Hexagonal Ba3BVO7 from first principles

The starting structure is that of Ba3BPO7 (P63mc), with P replaced by V.

VASP relaxed the atoms and the lattice in PBE+U, with PBE PAW potentials (B, O, V_pv, Ba_sv_GW), a 520 eV cutoff, Gaussian smearing of 0.05 eV, U = 3.25 eV on V d and 5×5×2 k-points along the computed cell's own vectors. r2SCAN was run once at that geometry, with no U, from the same starting spins. The spins are collinear and spin–orbit coupling is left out, so no moment has an orbital part. An atom's moment is the part within a sphere round it, so the atoms' moments needn't add up to the cell's.

Computing times, on virtual CPUs of a shared server
Method | k-points | Work | Runs | Total CPU time
PBE+U (VASP) | 5×5×2 | 1 cell of 24 atoms, relaxed | 3 | 96 min
r2SCAN (VASP) | 5×5×2 | 1 cell of 24 atoms, fixed geometry | 1 | 74 min
A total includes any relaxation, mostly from another method's geometry, and further runs for band edges, spin states, other properties or references, whose cells and meshes can differ.

A machine-learned potential finds that the relaxed structure, once disturbed, distorts and gains about 44 meV per atom or more. The PBE+U formation energy is against the pure elements, each relaxed by the same method but with no U on V. It includes the fitted corrections of Wang et al. (2021) that the Materials Project uses: −0.687 eV for each O and −1.700 eV for each V. In a test on known compounds, such values lay typically 0.05 eV per atom from measured enthalpies, and over 0.18 in one case of ten. It doesn't show whether the crystal is stable against other compounds.

Property | Method and value
Net spin moment of the 24-atom cell | PBE+U gives 0.00 μB, r2SCAN gives 0.00 μB
Formation energy | PBE+U gives −3.049 eV/atom
Volume | PBE+U gives 17.32 Å³ per atom

In PBE+U the state given has no atom with a moment of 0.1 μB or more, and a gap at the computed k-points. Its spins started with sizes of 3 μB on V. The crystal was first relaxed from a start with parallel spins, and one other pattern of signs was then tried at that geometry. That ended with much the same moments as the first. An order that wasn't tried may lie lower. The relaxation kept the symmetry of the atoms and their starting spins. Any distortions of under 0.02 Å were then averaged out.

The crystal is hexagonal (P63mc). Its 24-atom cell in extended XYZ format, in Å:
24
Lattice="5.6027 0 0 -2.8014 4.8521 0 0 0 15.2875" pbc="T T T"
B 2.801 1.617 3.686
B 0 3.235 11.329
O -1.216 2.533 11.34
O 0 0 13.467
O 4.017 2.319 3.697
O 1.414 4.051 8.208
O 2.801 3.25 0.565
O 4.216 0.801 0.565
O -1.414 4.051 8.208
O 1.216 2.533 11.34
O 1.586 2.319 3.697
O 0 1.602 8.208
O 0 4.639 11.34
O 0 0 5.823
O 1.387 0.801 0.565
O 2.801 0.213 3.697
V 0 0 7.571
V 0 0 15.215
Ba 0 0 3.349
Ba 2.801 1.617 13.418
Ba 0 0 10.993
Ba 0 3.235 5.775
Ba 0 3.235 1.574
Ba 2.801 1.617 9.218

Spin moments in μB, in the same order of atoms:
PBE+U: 0.00 0.00 0.00 0.00 0.00 0.00 0.00 0.00 0.00 0.00 0.00 0.00 0.00 0.00 0.00 0.00 0.00 0.00 0.00 0.00 0.00 0.00 0.00 0.00
r2SCAN: 0.00 0.00 0.00 0.00 0.00 0.00 0.00 0.00 0.00 0.00 0.00 0.00 0.00 0.00 0.00 0.00 0.00 0.00 0.00 0.00 0.00 0.00 0.00 0.00